Relaxed structures: ZrO2

In ZrO2, every Zr atom was replaced by Ti, Sn or Hf. Each began in the structure of ZrO2, and the atoms and the lattice relaxed within its symmetry.

TiO2 (Pca21), held on the lattice of ZrO2, relaxed in PBE (GPAW) (doubtful: the result may have an error that comes from the set-up or the analysis):
{"group": "Pca2_1", "cell": {"a": 5.309, "b": 5.085, "c": 5.114}, "sites": [["O", "4a", 0.1253, 0.5503, 0.4651], ["O", "4a", 0.126, 0.9632, 0.1265], ["Ti", "4a", 0.1141, 0.7567, 0.7644]]}
